CaZn5O6 (R3)

This crystal was built from MgZn5O6 (R3; itself made from ZnO by substitution) by replacing Mg by Ca.

VASP relaxed the cell in PBEsol, with PBE PAW potentials (O, Ca_sv, Zn), a 520 eV cutoff, Gaussian smearing of 0.02 eV. That geometry also served for the hybrid HSE06@PBE (GPAW). A copy was also relaxed with the machine-learned potential SevenNet-0.

Computing times, on virtual CPUs of a shared server
Method | k-points | One run
PBEsol (VASP) | 5×5×5 | not given
r2SCAN (VASP) | 5×5×5 | not given
HSE06@PBE (GPAW) | 3×3×3 | 3.4 min on 4 CPUs
SevenNet-0 | n/a | under 1 s on 1 CPU
One run is the wall time to compute the 12-atom cell from scratch, at fixed geometry with those k-points, plus any analysis of its bands, orbitals and charges, which differs between methods.

data_CaZn5O6
_symmetry_space_group_name_H-M 'R3'
_symmetry_Int_Tables_number 146
_cell_length_a 5.787
_cell_length_b 5.787
_cell_length_c 15.557
_cell_angle_alpha 90
_cell_angle_beta 90
_cell_angle_gamma 120
loop_
_atom_site_label
_atom_site_fract_x
_atom_site_fract_y
_atom_site_fract_z
O1 0 0 0.0379
O2 0.0062 0.378 0.2074
O3 0 0 0.7085
O4 0 0 0.3596
Ca1 0 0 0.1817
Zn1 0.3352 0.0175 0.0007
Zn2 0 0 0.8362
Zn3 0 0 0.4912

Ca has 4 O at 2.21 to 2.24 Å; Zn has 4 O at 1.94 to 2.06 Å.

Property | Method and value
Band gap (eV) | PBEsol gives 1.13, HSE06@PBE gives 2.95
Formation energy (eV/atom) | PBEsol gives −1.717, SevenNet-0 gives −1.693
Volume per atom (Å³) | PBEsol gives 12.53, SevenNet-0 gives 13.14
Bulk modulus (GPa) | PBEsol gives 124, SevenNet-0 gives 113
Harmonic-mean electron mass (m_e) | PBEsol gives 0.200
Harmonic-mean hole mass (m_e) | PBEsol gives 0.61

In PBEsol the gap is direct; the valence edge is mainly O p and Zn d; the conduction edge is mainly Zn s and O s.

At 0 K, PBEsol finds no imaginary vibration at the zone centre.